Relaxed structures: Zn2SiO4

In Zn2SiO4 at 9 GPa, every Si atom was replaced by Ge or Sn. Each began in the structure of Zn2SiO4, and the atoms and the lattice relaxed at 9 GPa within its symmetry.

Zn2SiO4 (I-42d), at 9 GPa, relaxed in SCAN+rVV10 (VASP):
{"group": "I-42d", "cell": {"a": 6.845, "c": 6.366}, "sites": [["O", "16e", 0.0066, 0.1992, 0.8621], ["Si", "4a", 0, 0, 0], ["Zn", "8d", 0.1599, 0.75, 0.625]]}

Zn2GeO4 (I-42d), at 9 GPa, relaxed in r2SCAN (our DFT code):
{"group": "I-42d", "cell": {"a": 6.893, "c": 6.552}, "sites": [["Ge", "4a", 0, 0, 0], ["O", "16e", 0.0014, 0.7211, 0.3806], ["Zn", "8d", 0.1548, 0.75, 0.625]]}

Zn2GeO4 (I-42d), at 9 GPa, relaxed in PBEsol (our DFT code):
{"group": "I-42d", "cell": {"a": 6.887, "c": 6.493}, "sites": [["Ge", "4a", 0, 0, 0], ["O", "16e", 0.0046, 0.7253, 0.3774], ["Zn", "8d", 0.1576, 0.75, 0.625]]}

Zn2GeO4 (I-42d), at 9 GPa, relaxed in r2SCAN+D3(BJ)-ATM (our DFT code):
{"group": "I-42d", "cell": {"a": 6.861, "c": 6.547}, "sites": [["Ge", "4a", 0, 0, 0], ["O", "16e", 0.0039, 0.7231, 0.3787], ["Zn", "8d", 0.1552, 0.75, 0.625]]}

Zn2SnO4 (I41/amd), at 9 GPa, relaxed in r2SCAN (our DFT code):
{"group": "I4_1/amd", "origin": 2, "cell": {"a": 6.429, "c": 6.845}, "sites": [["O", "16h", 0, 0.0513, 0.7007], ["Sn", "4b", 0, 0.25, 0.375], ["Zn", "8c", 0, 0, 0]]}

Zn2SnO4 (I41/amd), at 9 GPa, relaxed in PBEsol (our DFT code):
{"group": "I4_1/amd", "origin": 2, "cell": {"a": 6.434, "c": 6.807}, "sites": [["O", "16h", 0, 0.0535, 0.6986], ["Sn", "4b", 0, 0.25, 0.375], ["Zn", "8c", 0, 0, 0]]}

Zn2SnO4 (I41/amd), at 9 GPa, relaxed in SCAN+rVV10 (VASP):
{"group": "I4_1/amd", "origin": 2, "cell": {"a": 6.425, "c": 6.805}, "sites": [["O", "16h", 0, 0.0527, 0.6989], ["Sn", "4b", 0, 0.25, 0.375], ["Zn", "8c", 0, 0, 0]]}

Zn2SnO4 (I41/amd), at 9 GPa, relaxed in r2SCAN+D3(BJ)-ATM (our DFT code):
{"group": "I4_1/amd", "origin": 2, "cell": {"a": 6.42, "c": 6.814}, "sites": [["O", "16h", 0, 0.0519, 0.6998], ["Sn", "4b", 0, 0.25, 0.375], ["Zn", "8c", 0, 0, 0]]}
